Relaxed structures: Ba2ZnF6

In Ba2ZnF6, every Ba atom was replaced by Sr or Pb. Each began in the structure of Ba2ZnF6, and the atoms and the lattice relaxed within its symmetry.

Ba2ZnF6 (I4/mmm), unstable to distortion according to a learned potential, relaxed in LDA (GPAW):
{"group": "I4/mmm", "cell": {"a": 4.046, "c": 15.515}, "sites": [["Ba", "4e", 0, 0, 0.3509], ["F", "4c", 0, 0.5, 0], ["F", "4d", 0, 0.5, 0.25], ["F", "4e", 0, 0, 0.1227], ["Zn", "2a", 0, 0, 0]]}

Sr2ZnF6 (I4/mmm), unstable to distortion according to a learned potential, relaxed in LDA (SIESTA):
{"group": "I4/mmm", "cell": {"a": 3.935, "c": 14.578}, "sites": [["F", "4c", 0, 0.5, 0], ["F", "4d", 0, 0.5, 0.25], ["F", "4e", 0, 0, 0.1315], ["Sr", "4e", 0, 0, 0.344], ["Zn", "2a", 0, 0, 0]]}

Pb2ZnF6 (I4/mmm), unstable to distortion according to a learned potential, relaxed in HSE06 (VASP) (doubtful: two programs disagree under PBEsol):
{"group": "I4/mmm", "cell": {"a": 3.99, "c": 16.004}, "sites": [["F", "4c", 0, 0.5, 0], ["F", "4d", 0, 0.5, 0.25], ["F", "4e", 0, 0, 0.1269], ["Pb", "4e", 0, 0, 0.3437], ["Zn", "2a", 0, 0, 0]]}

Pb2ZnF6 (I4/mmm), unstable to distortion according to a learned potential, relaxed in PBEsol (VASP) (doubtful: two programs disagree under PBEsol):
{"group": "I4/mmm", "cell": {"a": 3.964, "c": 15.651}, "sites": [["F", "4c", 0, 0.5, 0], ["F", "4d", 0, 0.5, 0.25], ["F", "4e", 0, 0, 0.1285], ["Pb", "4e", 0, 0, 0.3452], ["Zn", "2a", 0, 0, 0]]}

Pb2ZnF6 (I4/mmm), unstable to distortion according to a learned potential, relaxed in r2SCAN (VASP) (doubtful: two programs disagree under PBEsol):
{"group": "I4/mmm", "cell": {"a": 3.971, "c": 15.694}, "sites": [["F", "4c", 0, 0.5, 0], ["F", "4d", 0, 0.5, 0.25], ["F", "4e", 0, 0, 0.1281], ["Pb", "4e", 0, 0, 0.3453], ["Zn", "2a", 0, 0, 0]]}

Pb2ZnF6 (I4/mmm), unstable to distortion according to a learned potential, relaxed in LDA (GPAW):
{"group": "I4/mmm", "cell": {"a": 3.894, "c": 15.275}, "sites": [["F", "4c", 0, 0.5, 0], ["F", "4d", 0, 0.5, 0.25], ["F", "4e", 0, 0, 0.1292], ["Pb", "4e", 0, 0, 0.3464], ["Zn", "2a", 0, 0, 0]]}

Pb2ZnF6 (I4/mmm), held on the lattice of Ba2ZnF6, relaxed in HSE06 (VASP):
{"group": "I4/mmm", "cell": {"a": 4.137, "c": 16.217}, "sites": [["F", "4c", 0, 0.5, 0], ["F", "4d", 0, 0.5, 0.25], ["F", "4e", 0, 0, 0.125], ["Pb", "4e", 0, 0, 0.3412], ["Zn", "2a", 0, 0, 0]]}

Pb2ZnF6 (I4/mmm), held on the lattice of Ba2ZnF6, relaxed in PBEsol (VASP):
{"group": "I4/mmm", "cell": {"a": 4.106, "c": 15.84}, "sites": [["F", "4c", 0, 0.5, 0], ["F", "4d", 0, 0.5, 0.25], ["F", "4e", 0, 0, 0.1267], ["Pb", "4e", 0, 0, 0.3427], ["Zn", "2a", 0, 0, 0]]}

Pb2ZnF6 (I4/mmm), held on the lattice of Ba2ZnF6, relaxed in r2SCAN (VASP):
{"group": "I4/mmm", "cell": {"a": 4.12, "c": 15.966}, "sites": [["F", "4c", 0, 0.5, 0], ["F", "4d", 0, 0.5, 0.25], ["F", "4e", 0, 0, 0.1259], ["Pb", "4e", 0, 0, 0.3426], ["Zn", "2a", 0, 0, 0]]}

Pb2ZnF6 (I4/mmm), held on the lattice of Ba2ZnF6, relaxed in LDA (SIESTA):
{"group": "I4/mmm", "cell": {"a": 4.044, "c": 15.221}, "sites": [["F", "4c", 0, 0.5, 0], ["F", "4d", 0, 0.5, 0.25], ["F", "4e", 0, 0, 0.1292], ["Pb", "4e", 0, 0, 0.3452], ["Zn", "2a", 0, 0, 0]]}
